Relaxed structures: Cs2CuMnCl6

Films of Cs2CuMnCl6 with (100) faces were cut to different thicknesses. Each has the bulk's composition, and bare surfaces. Indices refer to the conventional cell of the ordered crystal (I4/mmm). The in-plane lattice was held at the bulk's, and all atoms relaxed.

The (100) surface of Cs2CuMnCl6 (I4/mmm), 3.6 Å film, spin-polarized, relaxed in r2SCAN:
10
Lattice="7.2111 0 0 0 9.9331 0 0 0 16.2421" pbc="T T F"
Cl 2.01 0 6.513
Cl 5.201 0 6.513
Mn 3.606 0 8.121
Cs 0 2.292 8.121
Cl 3.606 2.886 8.121
Cu 3.606 4.967 8.121
Cl 3.606 7.047 8.121
Cs 0 7.641 8.121
Cl 2.01 0 9.729
Cl 5.201 0 9.729

The (100) surface of Cs2CuMnCl6 (I4/mmm), 3.6 Å film, spin-polarized, relaxed in PBEsol:
10
Lattice="7.1762 0 0 0 9.828 0 0 0 16.2421" pbc="T T F"
Cl 2.011 0 6.53
Cl 5.166 0 6.53
Mn 3.588 0 8.121
Cs 0 2.22 8.121
Cl 3.588 2.845 8.121
Cu 3.588 4.914 8.121
Cl 3.588 6.983 8.121
Cs 0 7.608 8.121
Cl 2.011 0 9.712
Cl 5.166 0 9.712

The (100) surface of Cs2CuMnCl6 (I4/mmm), 7.2 Å film, spin-polarized, relaxed in r2SCAN:
20
Lattice="7.2111 0 0 0 9.9331 0 0 0 19.8304" pbc="T T F"
Cl 1.94 0 6.449
Cl 5.272 0 6.449
Mn 3.606 0 7.984
Cs 0 2.436 8.015
Cl 3.606 2.852 8.047
Cl 3.606 7.081 8.047
Cs 0 7.497 8.015
Cu 3.606 4.967 8.667
Cl 1.983 0 9.755
Cl 5.228 0 9.755
Cl 1.622 4.967 10.076
Cl 5.589 4.967 10.076
Cu 0 0 11.163
Cl 0 2.115 11.783
Cs 3.606 2.53 11.815
Mn 0 4.967 11.846
Cs 3.606 7.403 11.815
Cl 0 7.818 11.783
Cl 1.666 4.967 13.381
Cl 5.545 4.967 13.381

The (100) surface of Cs2CuMnCl6 (I4/mmm), 7.2 Å film, spin-polarized, relaxed in PBEsol:
20
Lattice="7.1762 0 0 0 9.828 0 0 0 19.8304" pbc="T T F"
Cl 1.96 0 6.535
Cl 5.216 0 6.535
Mn 3.588 0 8.053
Cs 0 2.378 8.109
Cl 3.588 2.81 8.088
Cl 3.588 7.018 8.088
Cs 0 7.45 8.109
Cu 3.588 4.914 8.647
Cl 2 0 9.768
Cl 5.176 0 9.768
Cl 1.588 4.914 10.062
Cl 5.588 4.914 10.062
Cu 0 0 11.183
Cl 0 2.104 11.742
Cs 3.588 2.536 11.722
Cs 3.588 7.292 11.722
Cl 0 7.724 11.742
Mn 0 4.914 11.777
Cl 1.628 4.914 13.295
Cl 5.548 4.914 13.295

The (100) surface of Cs2CuMnCl6 (I4/mmm), 10.8 Å film, spin-polarized, relaxed in r2SCAN:
30
Lattice="7.2111 0 0 0 9.9331 0 0 0 23.4186" pbc="T T F"
Cl 1.981 0 6.41
Cl 5.23 0 6.41
Cl 3.606 2.852 7.919
Cl 3.606 7.081 7.919
Mn 3.606 0 7.969
Cs 0 2.416 7.984
Cs 0 7.517 7.984
Cu 3.606 4.967 8.552
Cl 1.982 0 9.664
Cl 5.229 0 9.664
Cl 1.669 4.967 10.005
Cl 5.542 4.967 10.005
Cu 0 0 11.709
Cl 0 2.206 11.709
Cs 3.606 2.428 11.709
Mn 0 4.967 11.709
Cs 3.606 7.505 11.709
Cl 0 7.727 11.709
Cl 1.669 4.967 13.414
Cl 5.542 4.967 13.414
Cl 1.982 0 13.755
Cl 5.229 0 13.755
Cu 3.606 4.967 14.867
Cs 0 2.416 15.435
Cs 0 7.517 15.435
Mn 3.606 0 15.45
Cl 3.606 2.852 15.499
Cl 3.606 7.081 15.499
Cl 1.981 0 17.009
Cl 5.23 0 17.009

The (100) surface of Cs2CuMnCl6 (I4/mmm), 10.8 Å film, spin-polarized, relaxed in PBEsol:
30
Lattice="7.1762 0 0 0 9.828 0 0 0 23.4186" pbc="T T F"
Cl 1.985 0 6.522
Cl 5.191 0 6.522
Cl 3.588 2.817 8.029
Cl 3.588 7.011 8.029
Mn 3.588 0 8.061
Cs 0 2.352 8.098
Cs 0 7.476 8.098
Cu 3.588 4.914 8.614
Cl 1.99 0 9.725
Cl 5.186 0 9.725
Cl 1.627 4.914 10.059
Cl 5.549 4.914 10.059
Cu 0 0 11.709
Cl 0 2.181 11.709
Cs 3.588 2.41 11.709
Mn 0 4.914 11.709
Cs 3.588 7.418 11.709
Cl 0 7.647 11.709
Cl 1.627 4.914 13.359
Cl 5.549 4.914 13.359
Cl 1.99 0 13.694
Cl 5.186 0 13.694
Cu 3.588 4.914 14.805
Cs 0 2.352 15.321
Cs 0 7.476 15.321
Mn 3.588 0 15.358
Cl 3.588 2.817 15.389
Cl 3.588 7.011 15.389
Cl 1.985 0 16.897
Cl 5.191 0 16.897

The (100) surface of Cs2CuMnCl6 (I4/mmm), 14.4 Å film, spin-polarized, relaxed in r2SCAN:
40
Lattice="7.2111 0 0 0 9.9331 0 0 0 27.0069" pbc="T T F"
Cl 1.995 0 6.335
Cl 5.216 0 6.335
Mn 3.606 0 7.9
Cs 0 2.405 7.948
Cl 3.606 2.86 7.879
Cl 3.606 7.073 7.879
Cs 0 7.528 7.948
Cu 3.606 4.967 8.545
Cl 1.998 0 9.57
Cl 5.213 0 9.57
Cl 1.658 4.967 9.916
Cl 5.553 4.967 9.916
Cl 0 2.239 11.643
Cs 3.606 2.439 11.629
Cs 3.606 7.494 11.629
Cl 0 7.694 11.643
Mn 0 4.967 11.697
Cu 0 0 12.019
Cl 1.719 4.967 13.404
Cl 5.492 4.967 13.404
Cl 1.886 0 13.603
Cl 5.325 0 13.603
Cu 3.606 4.967 14.987
Mn 3.606 0 15.31
Cs 0 2.528 15.378
Cl 3.606 2.727 15.364
Cl 3.606 7.206 15.364
Cs 0 7.405 15.378
Cl 1.947 0 17.091
Cl 5.264 0 17.091
Cl 1.608 4.967 17.437
Cl 5.603 4.967 17.437
Cu 0 0 18.462
Cl 0 2.107 19.128
Cs 3.606 2.562 19.059
Mn 0 4.967 19.107
Cs 3.606 7.371 19.059
Cl 0 7.826 19.128
Cl 1.611 4.967 20.671
Cl 5.6 4.967 20.671

The (100) surface of Cs2CuMnCl6 (I4/mmm), 14.4 Å film, spin-polarized, relaxed in PBEsol:
40
Lattice="7.1762 0 0 0 9.828 0 0 0 27.0069" pbc="T T F"
Cl 1.992 0 6.471
Cl 5.184 0 6.471
Mn 3.588 0 8.012
Cl 3.588 2.828 8.001
Cl 3.588 7 8.001
Cs 0 2.34 8.084
Cs 0 7.488 8.084
Cu 3.588 4.914 8.606
Cl 2.004 0 9.658
Cl 5.172 0 9.658
Cl 1.62 4.914 10.054
Cl 5.556 4.914 10.054
Cl 0 2.18 11.689
Cs 3.588 2.406 11.652
Mn 0 4.914 11.721
Cs 3.588 7.422 11.652
Cl 0 7.648 11.689
Cu 0 0 12.066
Cl 1.659 4.914 13.346
Cl 5.517 4.914 13.346
Cl 1.929 0 13.661
Cl 5.247 0 13.661
Cu 3.588 4.914 14.941
Mn 3.588 0 15.286
Cl 3.588 2.734 15.318
Cl 3.588 7.094 15.318
Cs 0 2.508 15.354
Cs 0 7.32 15.354
Cl 1.968 0 16.953
Cl 5.208 0 16.953
Cl 1.584 4.914 17.349
Cl 5.593 4.914 17.349
Cu 0 0 18.401
Cs 3.588 2.574 18.923
Cs 3.588 7.254 18.923
Cl 0 2.086 19.005
Mn 0 4.914 18.995
Cl 0 7.742 19.005
Cl 1.596 4.914 20.536
Cl 5.581 4.914 20.536
